Relaxed structures: Hf4AgIn3

Biaxial strain was applied to Hf4AgIn3 in the (100) plane. Positive strain is tensile. Indices refer to the conventional cell of the ordered crystal (I4/mmm). On the tetragonal axes of the simpler crystal in which Ag and In aren't told apart, (100) is of the type {110}. The atoms and the rest of the lattice relaxed, so that the only stress is the imposed one.

Hf4AgIn3 (I4/mmm), relaxed in PBEsol (GPAW):
{"group": "I4/mmm", "cell": {"a": 4.313, "c": 17.383}, "sites": [["Ag", "2a", 0, 0, 0], ["Hf", "8g", 0, 0.5, 0.1232], ["In", "2b", 0, 0, 0.5], ["In", "4e", 0, 0, 0.2501]]}

Hf4AgIn3 (I4/mmm), +1% biaxial strain in the (100) plane, relaxed in r2SCAN (VASP):
{"group": "Immm", "cell": {"a": 4.303, "b": 4.392, "c": 17.716}, "sites": [["Ag", "2a", 0, 0, 0], ["Hf", "4j", 0, 0.5, 0.1232], ["Hf", "4j", 0, 0.5, 0.377], ["In", "2c", 0, 0, 0.5], ["In", "4i", 0, 0, 0.2502]]}

Hf4AgIn3 (I4/mmm), +1% biaxial strain in the (100) plane, relaxed in PBEsol (GPAW):
{"group": "Immm", "cell": {"a": 4.266, "b": 4.356, "c": 17.555}, "sites": [["Ag", "2a", 0, 0, 0], ["Hf", "4j", 0, 0.5, 0.1232], ["Hf", "4j", 0, 0.5, 0.3769], ["In", "2c", 0, 0, 0.5], ["In", "4i", 0, 0, 0.2501]]}

Hf4AgIn3 (I4/mmm), +2% biaxial strain in the (100) plane, relaxed in r2SCAN (VASP):
{"group": "Immm", "cell": {"a": 4.254, "b": 4.435, "c": 17.892}, "sites": [["Ag", "2a", 0, 0, 0], ["Hf", "4j", 0, 0.5, 0.1233], ["Hf", "4j", 0, 0.5, 0.377], ["In", "2c", 0, 0, 0.5], ["In", "4i", 0, 0, 0.2502]]}

Hf4AgIn3 (I4/mmm), +2% biaxial strain in the (100) plane, relaxed in PBEsol (GPAW):
{"group": "Immm", "cell": {"a": 4.214, "b": 4.399, "c": 17.729}, "sites": [["Ag", "2a", 0, 0, 0], ["Hf", "4j", 0, 0.5, 0.1232], ["Hf", "4j", 0, 0.5, 0.3771], ["In", "2c", 0, 0, 0.5], ["In", "4i", 0, 0, 0.2502]]}

Hf4AgIn3 (I4/mmm), +3% biaxial strain in the (100) plane, relaxed in r2SCAN (VASP):
{"group": "Immm", "cell": {"a": 4.204, "b": 4.479, "c": 18.067}, "sites": [["Ag", "2a", 0, 0, 0], ["Hf", "4j", 0, 0.5, 0.1233], ["Hf", "4j", 0, 0.5, 0.3771], ["In", "2c", 0, 0, 0.5], ["In", "4i", 0, 0, 0.2502]]}

Hf4AgIn3 (I4/mmm), +3% biaxial strain in the (100) plane, relaxed in PBEsol (GPAW):
{"group": "Immm", "cell": {"a": 4.165, "b": 4.442, "c": 17.903}, "sites": [["Ag", "2a", 0, 0, 0], ["Hf", "4j", 0, 0.5, 0.1232], ["Hf", "4j", 0, 0.5, 0.3772], ["In", "2c", 0, 0, 0.5], ["In", "4i", 0, 0, 0.2502]]}

Hf4AgIn3 (I4/mmm), +3% biaxial strain in the (100) plane, other dimensions held, relaxed in r2SCAN (VASP):
{"group": "Immm", "cell": {"a": 4.348, "b": 4.479, "c": 18.067}, "sites": [["Ag", "2a", 0, 0, 0], ["Hf", "4j", 0, 0.5, 0.1232], ["Hf", "4j", 0, 0.5, 0.3771], ["In", "2c", 0, 0, 0.5], ["In", "4i", 0, 0, 0.2503]]}

Hf4AgIn3 (I4/mmm), +3% biaxial strain in the (100) plane, other dimensions held, relaxed in PBEsol (GPAW):
{"group": "Immm", "cell": {"a": 4.313, "b": 4.442, "c": 17.903}, "sites": [["Ag", "2a", 0, 0, 0], ["Hf", "4j", 0, 0.5, 0.1231], ["Hf", "4j", 0, 0.5, 0.3771], ["In", "2c", 0, 0, 0.5], ["In", "4i", 0, 0, 0.2502]]}
